Crystal record: Ru5Pt3 (C2)

The starting structure is that of Ru (P6_3/mmc), with 3/8 of the Ru replaced by Pt in one ordered arrangement.

Method
The geometry is from PBEsol (VASP, 450 eV cutoff) under symmetry constraints. Values from the machine-learned potential MACE-MPA-0 follow a separate relaxation.

Computing times, on virtual CPUs of a shared server
Method | k-points | One run
PBEsol (VASP) | 9×9×7 | 2.2 min on 4 CPUs
MACE-MPA-0 | n/a | under 1 s on 1 CPU
One run is the wall time to compute the 8-atom cell from scratch, at fixed geometry with those k-points, plus any analysis of its bands, orbitals and charges, which differs between methods.

The density of states is a broadened average over interpolated bands, and can be 20% or more from the value at the Fermi level itself. The k-mesh alone can make changes of about 3% in the density of states, so its trend here is hardly resolved.

Structure
data_Ru5Pt3
_symmetry_space_group_name_H-M 'C2'
_symmetry_Int_Tables_number 5
_cell_length_a 9.15
_cell_length_b 4.707
_cell_length_c 5.446
_cell_angle_alpha 90
_cell_angle_beta 107.9
_cell_angle_gamma 90
loop_
_atom_site_label
_atom_site_fract_x
_atom_site_fract_y
_atom_site_fract_z
Ru1 0.2461 0.4599 0.6167
Ru2 0 0.7923 0.5
Ru3 0.001 0.2911 0.2596
Pt1 0 0.7994 0
Pt2 0.2474 0.4532 0.1299

Properties
Formation energy (eV/atom): PBEsol gives 0.036, MACE-MPA-0 gives 0.029
Bulk modulus (GPa): MACE-MPA-0 gives 313
Density of states within 0.4 eV of E_F (states/eV per atom): PBEsol gives 1.08

Stability
At 0 K, MACE-MPA-0 finds no imaginary vibration in a supercell of 64 atoms. In PBEsol it is unstable against its elements.